Relaxed structures: AgAl

In AgAl, every Ag atom was replaced by Ti or Cu. Each began in the structure of AgAl, and the atoms and the lattice relaxed within its symmetry.

AgAl (P2/m), relaxed in r2SCAN (VASP):
{"group": "P2/m", "cell": {"a": 4.724, "b": 2.879, "c": 7.226, "beta": 91.04}, "sites": [["Ag", "1a", 0, 0, 0], ["Ag", "2n", 0.1832, 0.5, 0.6611], ["Al", "1e", 0.5, 0.5, 0], ["Al", "2m", 0.3226, 0, 0.327]]}

AgAl (P2/m), relaxed in PBEsol (VASP):
{"group": "P2/m", "cell": {"a": 4.67, "b": 2.9, "c": 7.169, "beta": 90.92}, "sites": [["Ag", "1a", 0, 0, 0], ["Ag", "2n", 0.1859, 0.5, 0.6623], ["Al", "1e", 0.5, 0.5, 0], ["Al", "2m", 0.3169, 0, 0.33]]}

AgAl (P2/m), relaxed in LDA (CP2K):
{"group": "P2/m", "cell": {"a": 4.622, "b": 2.873, "c": 7.134, "beta": 91.13}, "sites": [["Ag", "1a", 0, 0, 0], ["Ag", "2n", 0.1874, 0.5, 0.6622], ["Al", "1e", 0.5, 0.5, 0], ["Al", "2m", 0.3158, 0, 0.3296]]}

TiAl (P2/m), unstable to distortion according to a learned potential, relaxed in r2SCAN (VASP) (doubtful):
{"group": "P2/m", "cell": {"a": 4.566, "b": 3.096, "c": 7.152, "beta": 106.64}, "sites": [["Al", "1e", 0.5, 0.5, 0], ["Al", "2m", 0.3865, 0, 0.6819], ["Ti", "1a", 0, 0, 0], ["Ti", "2n", 0.1293, 0.5, 0.3424]]}

TiAl (P2/m), unstable to distortion according to a learned potential, relaxed in LDA (CP2K):
{"group": "P2/m", "cell": {"a": 4.498, "b": 3.053, "c": 6.969, "beta": 105.9}, "sites": [["Al", "1e", 0.5, 0.5, 0], ["Al", "2m", 0.3925, 0, 0.6781], ["Ti", "1a", 0, 0, 0], ["Ti", "2n", 0.1204, 0.5, 0.3407]]}

CuAl (P2/m), relaxed in r2SCAN (VASP):
{"group": "P2/m", "cell": {"a": 4.336, "b": 2.745, "c": 6.646, "beta": 91.69}, "sites": [["Al", "1e", 0.5, 0.5, 0], ["Al", "2m", 0.2961, 0, 0.6555], ["Cu", "1a", 0, 0, 0], ["Cu", "2n", 0.1934, 0.5, 0.326]]}

CuAl (P2/m), relaxed in PBEsol (VASP):
{"group": "P2/m", "cell": {"a": 4.322, "b": 2.751, "c": 6.662, "beta": 91.87}, "sites": [["Al", "1e", 0.5, 0.5, 0], ["Al", "2m", 0.2935, 0, 0.6542], ["Cu", "1a", 0, 0, 0], ["Cu", "2n", 0.1953, 0.5, 0.3242]]}

CuAl (P2/m), relaxed in LDA (CP2K):
{"group": "P2/m", "cell": {"a": 4.279, "b": 2.725, "c": 6.572, "beta": 91.1}, "sites": [["Al", "1e", 0.5, 0.5, 0], ["Al", "2m", 0.2957, 0, 0.6564], ["Cu", "1a", 0, 0, 0], ["Cu", "2n", 0.1937, 0.5, 0.3275]]}

CuAl (P2/m), held on the lattice of AgAl, relaxed in r2SCAN (VASP):
{"group": "P2/m", "cell": {"a": 4.725, "b": 2.879, "c": 7.224, "beta": 91.04}, "sites": [["Al", "1e", 0.5, 0.5, 0], ["Al", "2m", 0.2998, 0, 0.3411], ["Cu", "1a", 0, 0, 0], ["Cu", "2n", 0.1895, 0.5, 0.6643]]}

CuAl (P2/m), held on the lattice of AgAl, relaxed in PBEsol (VASP):
{"group": "P2/m", "cell": {"a": 4.67, "b": 2.899, "c": 7.17, "beta": 90.95}, "sites": [["Al", "1e", 0.5, 0.5, 0], ["Al", "2m", 0.2935, 0, 0.3431], ["Cu", "1a", 0, 0, 0], ["Cu", "2n", 0.1928, 0.5, 0.6684]]}

CuAl (P2/m), held on the lattice of AgAl, relaxed in LDA (CP2K):
{"group": "P2/m", "cell": {"a": 4.622, "b": 2.873, "c": 7.136, "beta": 91.14}, "sites": [["Al", "1e", 0.5, 0.5, 0], ["Al", "2m", 0.2923, 0, 0.3425], ["Cu", "1a", 0, 0, 0], ["Cu", "2n", 0.1938, 0.5, 0.6646]]}
